Relaxed structures: LiPb

Films of LiPb with (110) faces were cut to different thicknesses. Each has the bulk's composition, and bare surfaces. The in-plane lattice was held at the bulk's, and all atoms relaxed.

The (110) surface of LiPb (Pm-3m), 7.6 Å film, relaxed in PBE (GPAW):
6
Lattice="3.562 0 0 0 5.0374 0 0 0 18.0409" pbc="T T F"
Pb 0 2.519 6.435
Li 1.781 0 6.571
Pb 0 0 9.02
Li 1.781 2.519 9.02
Li 1.781 0 11.47
Pb 0 2.519 11.606

The (110) surface of LiPb (Pm-3m), 12.6 Å film, relaxed in PBE (GPAW):
10
Lattice="3.562 0 0 0 5.0374 0 0 0 23.0817" pbc="T T F"
Li 1.781 0 6.485
Pb 0 2.519 6.497
Pb 0 0 8.943
Li 1.781 2.519 9.06
Li 1.781 0 11.541
Pb 0 2.519 11.541
Li 1.781 2.519 14.022
Pb 0 0 14.139
Li 1.781 0 16.597
Pb 0 2.519 16.585

The (110) surface of LiPb (Pm-3m), 17.6 Å film, relaxed in PBE (GPAW):
14
Lattice="3.562 0 0 0 5.0374 0 0 0 28.1226" pbc="T T F"
Li 1.781 0 6.468
Pb 0 2.519 6.578
Pb 0 0 8.902
Li 1.781 2.519 9.129
Li 1.781 0 11.47
Pb 0 2.519 11.616
Pb 0 0 14.061
Li 1.781 2.519 14.061
Pb 0 2.519 16.506
Li 1.781 0 16.653
Li 1.781 2.519 18.994
Pb 0 0 19.221
Pb 0 2.519 21.545
Li 1.781 0 21.655

The (110) surface of LiPb (Pm-3m), 22.7 Å film, relaxed in PBE (GPAW):
18
Lattice="3.562 0 0 0 5.0374 0 0 0 33.1635" pbc="T T F"
Li 1.781 0 6.49
Pb 0 2.519 6.609
Pb 0 0 8.911
Li 1.781 2.519 9.169
Li 1.781 0 11.444
Pb 0 2.519 11.665
Pb 0 0 14.015
Li 1.781 2.519 14.127
Li 1.781 0 16.582
Pb 0 2.519 16.582
Li 1.781 2.519 19.036
Pb 0 0 19.149
Pb 0 2.519 21.499
Li 1.781 0 21.719
Li 1.781 2.519 23.995
Pb 0 0 24.252
Pb 0 2.519 26.554
Li 1.781 0 26.674
